Relaxed structures: Co3Pt2

Biaxial strain was applied to Co3Pt2 in the (0001) plane. Positive strain is tensile. The atoms and the rest of the lattice relaxed, so that the only stress is the imposed one.

Co3Pt2 (P-3m1), spin-polarized, relaxed in PBEsol (GPAW):
{"group": "P-3m1", "cell": {"a": 2.631, "c": 21.13}, "sites": [["Co", "2d", "1/3", "2/3", 0.274], ["Co", "2d", "1/3", "2/3", 0.4552], ["Co", "2d", "1/3", "2/3", 0.6368], ["Pt", "2d", "1/3", "2/3", 0.0577], ["Pt", "2d", "1/3", "2/3", 0.8263]]}

Co3Pt2 (P-3m1), spin-polarized, relaxed in SOGGA11 (VASP):
{"group": "P-3m1", "cell": {"a": 2.669, "c": 21.514}, "sites": [["Co", "2d", "1/3", "2/3", 0.2692], ["Co", "2d", "1/3", "2/3", 0.4544], ["Co", "2d", "1/3", "2/3", 0.6397], ["Pt", "2d", "1/3", "2/3", 0.0562], ["Pt", "2d", "1/3", "2/3", 0.8306]]}

Co3Pt2 (P-3m1), -1.5% biaxial strain in the (0001) plane, spin-polarized, relaxed in PBEsol (GPAW):
{"group": "P-3m1", "cell": {"a": 2.592, "c": 21.358}, "sites": [["Co", "2d", "1/3", "2/3", 0.2743], ["Co", "2d", "1/3", "2/3", 0.4552], ["Co", "2d", "1/3", "2/3", 0.6366], ["Pt", "2d", "1/3", "2/3", 0.0578], ["Pt", "2d", "1/3", "2/3", 0.826]]}

Co3Pt2 (P-3m1), -1.5% biaxial strain in the (0001) plane, spin-polarized, relaxed in SOGGA11 (VASP):
{"group": "P-3m1", "cell": {"a": 2.629, "c": 21.734}, "sites": [["Co", "2d", "1/3", "2/3", 0.2697], ["Co", "2d", "1/3", "2/3", 0.4544], ["Co", "2d", "1/3", "2/3", 0.6395], ["Pt", "2d", "1/3", "2/3", 0.0563], ["Pt", "2d", "1/3", "2/3", 0.8301]]}

Co3Pt2 (P-3m1), -0.75% biaxial strain in the (0001) plane, spin-polarized, relaxed in PBEsol (GPAW):
{"group": "P-3m1", "cell": {"a": 2.612, "c": 21.243}, "sites": [["Co", "2d", "1/3", "2/3", 0.2741], ["Co", "2d", "1/3", "2/3", 0.4552], ["Co", "2d", "1/3", "2/3", 0.6367], ["Pt", "2d", "1/3", "2/3", 0.0577], ["Pt", "2d", "1/3", "2/3", 0.8261]]}

Co3Pt2 (P-3m1), -0.75% biaxial strain in the (0001) plane, spin-polarized, relaxed in SOGGA11 (VASP):
{"group": "P-3m1", "cell": {"a": 2.649, "c": 21.624}, "sites": [["Co", "2d", "1/3", "2/3", 0.2694], ["Co", "2d", "1/3", "2/3", 0.4544], ["Co", "2d", "1/3", "2/3", 0.6396], ["Pt", "2d", "1/3", "2/3", 0.0563], ["Pt", "2d", "1/3", "2/3", 0.8304]]}

Co3Pt2 (P-3m1), +0.75% biaxial strain in the (0001) plane, spin-polarized, relaxed in PBEsol (GPAW):
{"group": "P-3m1", "cell": {"a": 2.651, "c": 21.016}, "sites": [["Co", "2d", "1/3", "2/3", 0.2739], ["Co", "2d", "1/3", "2/3", 0.4551], ["Co", "2d", "1/3", "2/3", 0.6368], ["Pt", "2d", "1/3", "2/3", 0.0576], ["Pt", "2d", "1/3", "2/3", 0.8264]]}

Co3Pt2 (P-3m1), +0.75% biaxial strain in the (0001) plane, spin-polarized, relaxed in SOGGA11 (VASP):
{"group": "P-3m1", "cell": {"a": 2.689, "c": 21.399}, "sites": [["Co", "2d", "1/3", "2/3", 0.269], ["Co", "2d", "1/3", "2/3", 0.4543], ["Co", "2d", "1/3", "2/3", 0.6398], ["Pt", "2d", "1/3", "2/3", 0.0562], ["Pt", "2d", "1/3", "2/3", 0.8307]]}

Co3Pt2 (P-3m1), +1.5% biaxial strain in the (0001) plane, spin-polarized, relaxed in PBEsol (GPAW):
{"group": "P-3m1", "cell": {"a": 2.671, "c": 20.895}, "sites": [["Co", "2d", "1/3", "2/3", 0.2738], ["Co", "2d", "1/3", "2/3", 0.4551], ["Co", "2d", "1/3", "2/3", 0.6368], ["Pt", "2d", "1/3", "2/3", 0.0576], ["Pt", "2d", "1/3", "2/3", 0.8265]]}

Co3Pt2 (P-3m1), +1.5% biaxial strain in the (0001) plane, spin-polarized, relaxed in SOGGA11 (VASP):
{"group": "P-3m1", "cell": {"a": 2.709, "c": 21.28}, "sites": [["Co", "2d", "1/3", "2/3", 0.2687], ["Co", "2d", "1/3", "2/3", 0.4542], ["Co", "2d", "1/3", "2/3", 0.64], ["Pt", "2d", "1/3", "2/3", 0.0561], ["Pt", "2d", "1/3", "2/3", 0.8309]]}

Co3Pt2 (P-3m1), +1.5% biaxial strain in the (0001) plane, other dimensions held, spin-polarized, relaxed in PBEsol (GPAW):
{"group": "P-3m1", "cell": {"a": 2.671, "c": 21.131}, "sites": [["Co", "2d", "1/3", "2/3", 0.2737], ["Co", "2d", "1/3", "2/3", 0.4551], ["Co", "2d", "1/3", "2/3", 0.637], ["Pt", "2d", "1/3", "2/3", 0.0576], ["Pt", "2d", "1/3", "2/3", 0.8264]]}

Co3Pt2 (P-3m1), +1.5% biaxial strain in the (0001) plane, other dimensions held, spin-polarized, relaxed in SOGGA11 (VASP):
{"group": "P-3m1", "cell": {"a": 2.709, "c": 21.515}, "sites": [["Co", "2d", "1/3", "2/3", 0.2684], ["Co", "2d", "1/3", "2/3", 0.4543], ["Co", "2d", "1/3", "2/3", 0.6403], ["Pt", "2d", "1/3", "2/3", 0.056], ["Pt", "2d", "1/3", "2/3", 0.8311]]}
